Relaxed structures: GeSi9C2

The amount of As in GeSi9C2 was varied, by putting it in place of one Si atom (site 2 of 9) in cells of 48 and 12 atoms. In each cell the atoms and the lattice relaxed.

As substituting for Si (site 2 of 9) in GeSi9C2 (P3m1), 2.78% As, relaxed in PBE (VASP):
{"group": "P3m1", "cell": {"a": 7.29, "c": 18.312}, "sites": [["As", "1a", 0, 0, 0.086], ["C", "1a", 0, 0, 0.4764], ["C", "1a", 0, 0, 0.5626], ["C", "3d", 0.0002, 0.5001, 0.4763], ["C", "3d", 0.0002, 0.5001, 0.5625], ["Ge", "1c", "2/3", "1/3", 0.7264], ["Ge", "3d", 0.1667, 0.3335, 0.7266], ["Si", "1a", 0, 0, 0.9523], ["Si", "1b", "1/3", "2/3", 0.3138], ["Si", "1b", "1/3", "2/3", 0.4432], ["Si", "1b", "1/3", "2/3", 0.7796], ["Si", "1b", "1/3", "2/3", 0.9076], ["Si", "1c", "2/3", "1/3", 0.1368], ["Si", "1c", "2/3", "1/3", 0.2653], ["Si", "1c", "2/3", "1/3", 0.5952], ["Si", "3d", 0.001, 0.5005, 0.9572], ["Si", "3d", 0.166, 0.3321, 0.2658], ["Si", "3d", 0.1666, 0.3333, 0.5953], ["Si", "3d", 0.1723, 0.3445, 0.1376], ["Si", "3d", 0.3333, 0.1667, 0.7795], ["Si", "3d", 0.3333, 0.1667, 0.4433], ["Si", "3d", 0.3342, 0.1671, 0.3144], ["Si", "3d", 0.337, 0.1685, 0.9076], ["Si", "3d", 0.5018, 0.0036, 0.0854]]}

As substituting for Si (site 2 of 9) in GeSi9C2 (P3m1), 11.1% As, relaxed in PBE (VASP):
12
Lattice="3.6109 0 0 -1.8055 3.1271 0 0 0 18.6767" pbc="T T T"
As 1.805 1.042 1.563
Si 0 0 2.715
Si 0 0 5.04
Si 0 2.085 5.953
Si 0 2.085 8.319
C 1.805 1.042 8.923
C 1.805 1.042 10.507
Si 0 0 11.104
Ge 0 0 13.507
Si 0 2.085 14.514
Si 0 2.085 16.85
Si 1.805 1.042 17.734
